Relaxed structures: Ga2AlN2Sb

In Ga2AlN2Sb, every Al atom was replaced by B or In. Each began in the structure of Ga2AlN2Sb, and the atoms and the lattice relaxed within its symmetry.

Ga2AlN2Sb (P3m1), unstable to distortion according to a learned potential, relaxed in r2SCAN+rVV10 (VASP):
{"group": "P3m1", "cell": {"a": 3.126, "c": 11.465}, "sites": [["Al", "1a", 0, 0, 0.7467], ["Ga", "1b", "1/3", "2/3", 0.9706], ["Ga", "1c", "2/3", "1/3", 0.2021], ["N", "1b", "1/3", "2/3", 0.7975], ["N", "1c", "2/3", "1/3", 0.0268], ["Sb", "1a", 0, 0, 0.5063]]}

Ga2AlN2Sb (P3m1), unstable to distortion according to a learned potential, relaxed in rev-vdW-DF2 (VASP):
{"group": "P3m1", "cell": {"a": 3.155, "c": 11.31}, "sites": [["Al", "1a", 0, 0, 0.7442], ["Ga", "1b", "1/3", "2/3", 0.9725], ["Ga", "1c", "2/3", "1/3", 0.2098], ["N", "1b", "1/3", "2/3", 0.7955], ["N", "1c", "2/3", "1/3", 0.0291], ["Sb", "1a", 0, 0, 0.4988]]}

Ga2AlN2Sb (P3m1), unstable to distortion according to a learned potential, relaxed in LDA (CP2K):
{"group": "P3m1", "cell": {"a": 3.113, "c": 11.108}, "sites": [["Al", "1a", 0, 0, 0.743], ["Ga", "1b", "1/3", "2/3", 0.9729], ["Ga", "1c", "2/3", "1/3", 0.2115], ["N", "1b", "1/3", "2/3", 0.795], ["N", "1c", "2/3", "1/3", 0.0305], ["Sb", "1a", 0, 0, 0.497]]}

Ga2BN2Sb (P3m1), relaxed in rev-vdW-DF2 (VASP):
{"group": "P3m1", "cell": {"a": 2.959, "c": 11.126}, "sites": [["B", "1a", 0, 0, 0.7424], ["Ga", "1b", "1/3", "2/3", 0.9622], ["Ga", "1c", "2/3", "1/3", 0.2093], ["N", "1b", "1/3", "2/3", 0.7814], ["N", "1c", "2/3", "1/3", 0.0286], ["Sb", "1a", 0, 0, 0.526]]}

Ga2BN2Sb (P3m1), relaxed in LDA (CP2K):
{"group": "P3m1", "cell": {"a": 2.921, "c": 10.952}, "sites": [["B", "1a", 0, 0, 0.7416], ["Ga", "1b", "1/3", "2/3", 0.962], ["Ga", "1c", "2/3", "1/3", 0.2108], ["N", "1b", "1/3", "2/3", 0.7805], ["N", "1c", "2/3", "1/3", 0.0301], ["Sb", "1a", 0, 0, 0.525]]}

Ga2InN2Sb (P3m1), unstable to distortion according to a learned potential, relaxed in r2SCAN+rVV10 (VASP):
{"group": "P3m1", "cell": {"a": 3.287, "c": 11.655}, "sites": [["Ga", "1b", "1/3", "2/3", 0.9776], ["Ga", "1c", "2/3", "1/3", 0.2], ["In", "1a", 0, 0, 0.7356], ["N", "1b", "1/3", "2/3", 0.8144], ["N", "1c", "2/3", "1/3", 0.0316], ["Sb", "1a", 0, 0, 0.4909]]}

Ga2InN2Sb (P3m1), unstable to distortion according to a learned potential, relaxed in rev-vdW-DF2 (VASP):
{"group": "P3m1", "cell": {"a": 3.317, "c": 11.543}, "sites": [["Ga", "1b", "1/3", "2/3", 0.9791], ["Ga", "1c", "2/3", "1/3", 0.206], ["In", "1a", 0, 0, 0.7336], ["N", "1b", "1/3", "2/3", 0.8132], ["N", "1c", "2/3", "1/3", 0.0337], ["Sb", "1a", 0, 0, 0.4843]]}

Ga2InN2Sb (P3m1), unstable to distortion according to a learned potential, relaxed in LDA (CP2K):
{"group": "P3m1", "cell": {"a": 3.272, "c": 11.282}, "sites": [["Ga", "1b", "1/3", "2/3", 0.9807], ["Ga", "1c", "2/3", "1/3", 0.2096], ["In", "1a", 0, 0, 0.7313], ["N", "1b", "1/3", "2/3", 0.8126], ["N", "1c", "2/3", "1/3", 0.0357], ["Sb", "1a", 0, 0, 0.4801]]}
